Computed properties of Cs2NbCl4Br2 (I4/mmm)

This crystal was modelled from Rb2NbCl4Br2 (I4/mmm) by replacing Rb by Cs.

VASP relaxed the cell in r2SCAN, with PBE PAW potentials (Cl, Br, Nb_sv, Cs_sv), a 450 eV cutoff, Gaussian smearing of 0.1 eV. A copy was also relaxed with PBEsol (VASP) and the machine-learned potential PET-OMat-S.

Computing times, on virtual CPUs of a shared Intel Xeon server
Method | k-points | One run
r2SCAN (VASP) | 6×6×6 | not given
PBEsol (VASP) | 6×6×6 | not given
TPSS (VASP) | 6×6×6 | not given
PET-OMat-S | n/a | under 1 s on 1 CPU
PBEsol+DMFT (w2dynamics) | 6×6×6 | 14 min on 8 CPUs
One run is the wall time to compute the 9-atom cell from scratch, at fixed geometry with those k-points, plus any analysis of its bands, orbitals and charges, which differs between methods. DMFT's k-points and times are for primitive cells, which can have fewer atoms, and one run covers its bands and all the iterations of its loop.

The formation energy's elemental references include the Br2 molecule. The density of states is a broadened average over interpolated bands, and can be 20% or more from the value at the Fermi level itself. The k-mesh alone can make changes of about 3% in the density of states, so its trend here is hardly resolved.

The crystal is tetragonal (I4/mmm). Its primitive cell in extended XYZ format, in Å:
9
Lattice="-3.7505 3.7505 5.2003 3.7505 -3.7505 5.2003 3.7505 3.7505 -5.2003" pbc="T T T"
Cl 1.709 1.709 0
Cl 2.041 2.041 5.2
Cl 2.041 -2.041 5.2
Cl -2.041 2.041 5.2
Br 0 0 2.588
Br 0 0 7.812
Cs 0 3.75 2.6
Cs 3.75 0 2.6
Nb 0 0 0

Property | r2SCAN | PBEsol | PET-OMat-S
Formation energy (eV/atom) | −1.847 | −1.646 | −1.736
Volume per atom (Å³) | 32.51 | 30.94 | 35.39
Bulk modulus (GPa) | 12 | 12 | 8
Density of states within 0.4 eV of E_F (states/eV per atom) | 0.84 | 0.81 | n/a
Shear modulus (GPa) | 7 | 6 | 3

It has no band gap in r2SCAN, and the states at the Fermi level are mainly Nb d. The hybrid HSE06 in the program VASP has no result, as it failed a test of convergence. The hybrid HSE12s in the program VASP has no result, as it failed a test of convergence. Dynamical mean-field theory (PBEsol+DMFT in w2dynamics; U = 3.1 eV and J = 0.48 eV on Nb d; a static U of 3 eV on Br p and 4 eV on Cl p) describes the paramagnet at 600 K. Such results depend on U and J, and some true Mott insulators stay metals. The paramagnet is a bad metal, in which d electrons of Nb scatter too strongly to form quasiparticles, so it has no mass enhancement. It has unscreened d moments of up to 0.9 μB.

At 0 K, PBEsol finds no imaginary vibration at the zone centre.